Relaxed structures from a DFT study of SnO2 (P42/mnm) with Zr on 3.12% of the Sn sites (8.6×10²⁰ cm⁻³); periodic array of neutral dopants, at the undoped r2SCAN lattice

They can include metastable forms, forms that only their symmetry keeps from distorting, and reference structures, such as a clean host or a free molecule. Many lattices were held, and may come from another functional.

A doped cell (64 O, 31 Sn and 1 Zr atoms), relaxed in r2SCAN on the undoped crystal's lattice:
96
Lattice="9.5187 0 6.4018 0 9.5187 6.4018 -9.5187 0 6.4018" pbc="T T T"
Zr 0 0 0
O -0.932 0.932 1.627
Sn -4.759 0 3.201
Sn 0 0 3.216
Sn 4.759 0 3.201
O 1.457 1.457 3.198
Sn 0 4.759 3.201
O -5.685 0.924 4.801
O -0.926 0.926 4.808
O 3.835 0.925 4.802
Sn -2.382 2.382 4.802
Sn 2.378 2.378 4.802
O 0.925 3.835 4.802
O -0.924 5.685 4.801
Sn -4.76 0 6.402
Sn 0 0 6.402
Sn 4.76 0 6.402
O -8.044 1.475 6.402
O -3.306 1.457 6.402
O 1.455 1.455 6.402
O 6.222 1.451 6.402
O -6.204 3.315 6.402
O -1.457 3.306 6.402
O 3.304 3.304 6.402
Sn -4.759 4.759 6.402
Sn 0 4.76 6.402
Sn 4.759 4.759 6.402
O -3.315 6.204 6.402
O 1.451 6.222 6.402
O -1.475 8.044 6.402
O -5.685 0.924 8.002
O -0.926 0.926 7.996
O 3.835 0.925 8.001
Sn -7.128 2.391 8.002
Sn -2.382 2.382 8.001
Sn 2.378 2.378 8.002
Sn 7.136 2.383 8.009
O -3.835 3.835 8.004
O 0.925 3.835 8.001
O 5.683 3.836 8.001
O -5.683 5.683 8.004
O -0.924 5.685 8.002
O 3.836 5.683 8.001
Sn -2.391 7.128 8.002
Sn 2.383 7.136 8.009
O 0.932 8.586 8.029
Sn 0 0 9.588
O -3.314 1.461 9.599
O 1.457 1.457 9.606
O 6.205 1.461 9.607
O -6.213 3.306 9.606
O -1.461 3.314 9.599
O 3.306 3.306 9.599
O 8.057 3.314 9.607
Sn -4.759 4.759 9.602
Sn 0 4.759 9.603
Sn 4.759 4.759 9.603
O -8.057 6.205 9.599
O -3.306 6.213 9.606
O 1.461 6.205 9.607
O 6.213 6.213 9.599
O -6.205 8.057 9.599
O -1.457 8.062 9.6
O 3.314 8.057 9.607
O -0.932 0.932 11.177
Sn -2.383 2.383 11.196
Sn 2.391 2.391 11.203
O -3.836 3.836 11.204
O 0.924 3.834 11.203
O 5.683 3.835 11.201
O -5.683 5.683 11.204
O -0.925 5.683 11.204
O 3.835 5.683 11.201
Sn -7.136 7.136 11.196
Sn -2.378 7.14 11.204
Sn 2.382 7.137 11.204
Sn 7.128 7.128 11.203
O -3.835 8.594 11.204
O 0.926 8.592 11.21
O 5.685 8.595 11.203
O -1.451 3.297 12.804
Sn 0 4.758 12.804
O -3.304 6.215 12.804
O 1.457 6.213 12.804
O -6.222 8.068 12.804
O -1.455 8.064 12.804
O 3.306 8.062 12.804
O 0.924 3.834 14.404
O -0.925 5.683 14.403
Sn -2.378 7.14 14.403
Sn 2.382 7.137 14.403
O -3.835 8.594 14.403
O 0.926 8.592 14.398
O 5.685 8.595 14.404
O -1.457 8.062 16.008
O 0.932 8.586 17.578
